Relaxed structures: SnSi6Ge7

In SnSi6Ge7, one Ge atom in 21 (site 3 of 3) was replaced by C or Bi. All runs used one cell of 42 atoms, in which the atoms and the lattice relaxed.

SnSi6Ge7 (R3), relaxed in PBEsol (VASP):
{"group": "R3", "cell": {"a": 10.503, "c": 9.717}, "sites": [["Ge", "3a", 0, 0, 0.589], ["Ge", "9b", 0.0461, 0.2388, 0.2712], ["Ge", "9b", 0.1316, 0.7202, 0.6159], ["Si", "9b", 0.0457, 0.237, 0.5189], ["Si", "9b", 0.1413, 0.7124, 0.8618], ["Sn", "3a", 0, 0, 0.8577]]}

C substituting for Ge (site 3 of 3) in SnSi6Ge7 (R3), 1 in 21, relaxed in PBEsol (VASP):
{"group": "P3", "cell": {"a": 10.387, "c": 9.634}, "sites": [["C", "1a", 0, 0, 0.4145], ["Ge", "1b", "1/3", "2/3", 0.7437], ["Ge", "1c", "2/3", "1/3", 0.078], ["Ge", "3d", 0.0441, 0.8125, 0.7198], ["Ge", "3d", 0.094, 0.6238, 0.0584], ["Ge", "3d", 0.1321, 0.4035, 0.3829], ["Ge", "3d", 0.2506, 0.0526, 0.0585], ["Ge", "3d", 0.417, 0.2753, 0.3978], ["Ge", "3d", 0.4618, 0.0764, 0.7199], ["Si", "3d", 0.0375, 0.84, 0.4696], ["Si", "3d", 0.0953, 0.6249, 0.8086], ["Si", "3d", 0.1407, 0.431, 0.1366], ["Si", "3d", 0.2332, 0.0443, 0.8101], ["Si", "3d", 0.4295, 0.2874, 0.1499], ["Si", "3d", 0.4781, 0.0898, 0.4727], ["Sn", "1a", 0, 0, 0.1754], ["Sn", "1b", "1/3", "2/3", 0.4751], ["Sn", "1c", "2/3", "1/3", 0.8088]]}

Bi substituting for Ge (site 3 of 3) in SnSi6Ge7 (R3), 1 in 21, relaxed in PBEsol (VASP):
{"group": "P3", "cell": {"a": 10.557, "c": 9.762}, "sites": [["Bi", "1a", 0, 0, 0.4052], ["Ge", "1b", "1/3", "2/3", 0.7453], ["Ge", "1c", "2/3", "1/3", 0.0779], ["Ge", "3d", 0.0469, 0.8063, 0.7342], ["Ge", "3d", 0.0948, 0.62, 0.0631], ["Ge", "3d", 0.1303, 0.4151, 0.3839], ["Ge", "3d", 0.2621, 0.0551, 0.048], ["Ge", "3d", 0.4322, 0.2911, 0.3948], ["Ge", "3d", 0.4661, 0.0788, 0.7166], ["Si", "3d", 0.0523, 0.791, 0.4893], ["Si", "3d", 0.0966, 0.6197, 0.8161], ["Si", "3d", 0.142, 0.4294, 0.139], ["Si", "3d", 0.2396, 0.0464, 0.8037], ["Si", "3d", 0.4307, 0.289, 0.148], ["Si", "3d", 0.4737, 0.0977, 0.4714], ["Sn", "1a", 0, 0, 0.11], ["Sn", "1b", "1/3", "2/3", 0.4776], ["Sn", "1c", "2/3", "1/3", 0.8096]]}
